Relaxed structures: PdTe2

Hydrostatic pressure was applied to PdTe2. The atoms and the lattice relaxed at each pressure.

PdTe2 (P-3m1), relaxed in PBE (GPAW):
{"group": "P-3m1", "cell": {"a": 4.092, "c": 5.196}, "sites": [["Pd", "1a", 0, 0, 0], ["Te", "2d", "1/3", "2/3", 0.2631]]}

PdTe2 (P-3m1), relaxed in rVV10 (VASP):
{"group": "P-3m1", "cell": {"a": 4.141, "c": 5.315}, "sites": [["Pd", "1a", 0, 0, 0], ["Te", "2d", "1/3", "2/3", 0.2638]]}

PdTe2 (P-3m1), relaxed in SCAN (VASP):
{"group": "P-3m1", "cell": {"a": 4.045, "c": 5.063}, "sites": [["Pd", "1a", 0, 0, 0], ["Te", "2d", "1/3", "2/3", 0.2674]]}

PdTe2 (P-3m1), at 1.5 GPa, relaxed in PBE (GPAW):
{"group": "P-3m1", "cell": {"a": 4.069, "c": 5.119}, "sites": [["Pd", "1a", 0, 0, 0], ["Te", "2d", "1/3", "2/3", 0.2675]]}

PdTe2 (P-3m1), at 1.5 GPa, relaxed in rVV10 (VASP):
{"group": "P-3m1", "cell": {"a": 4.116, "c": 5.241}, "sites": [["Pd", "1a", 0, 0, 0], ["Te", "2d", "1/3", "2/3", 0.2675]]}

PdTe2 (P-3m1), at 1.5 GPa, relaxed in SCAN (VASP):
{"group": "P-3m1", "cell": {"a": 4.025, "c": 5.004}, "sites": [["Pd", "1a", 0, 0, 0], ["Te", "2d", "1/3", "2/3", 0.2711]]}

PdTe2 (P-3m1), at 3 GPa, relaxed in PBE (GPAW):
{"group": "P-3m1", "cell": {"a": 4.049, "c": 5.056}, "sites": [["Pd", "1a", 0, 0, 0], ["Te", "2d", "1/3", "2/3", 0.2709]]}

PdTe2 (P-3m1), at 3 GPa, relaxed in rVV10 (VASP):
{"group": "P-3m1", "cell": {"a": 4.095, "c": 5.18}, "sites": [["Pd", "1a", 0, 0, 0], ["Te", "2d", "1/3", "2/3", 0.2705]]}

PdTe2 (P-3m1), at 3 GPa, relaxed in SCAN (VASP):
{"group": "P-3m1", "cell": {"a": 4.009, "c": 4.954}, "sites": [["Pd", "1a", 0, 0, 0], ["Te", "2d", "1/3", "2/3", 0.2737]]}

PdTe2 (P-3m1), at 6 GPa, relaxed in PBE (GPAW):
{"group": "P-3m1", "cell": {"a": 4.014, "c": 4.96}, "sites": [["Pd", "1a", 0, 0, 0], ["Te", "2d", "1/3", "2/3", 0.2757]]}

PdTe2 (P-3m1), at 6 GPa, relaxed in rVV10 (VASP):
{"group": "P-3m1", "cell": {"a": 4.058, "c": 5.08}, "sites": [["Pd", "1a", 0, 0, 0], ["Te", "2d", "1/3", "2/3", 0.2752]]}

PdTe2 (P-3m1), at 6 GPa, relaxed in SCAN (VASP):
{"group": "P-3m1", "cell": {"a": 3.98, "c": 4.879}, "sites": [["Pd", "1a", 0, 0, 0], ["Te", "2d", "1/3", "2/3", 0.2767]]}
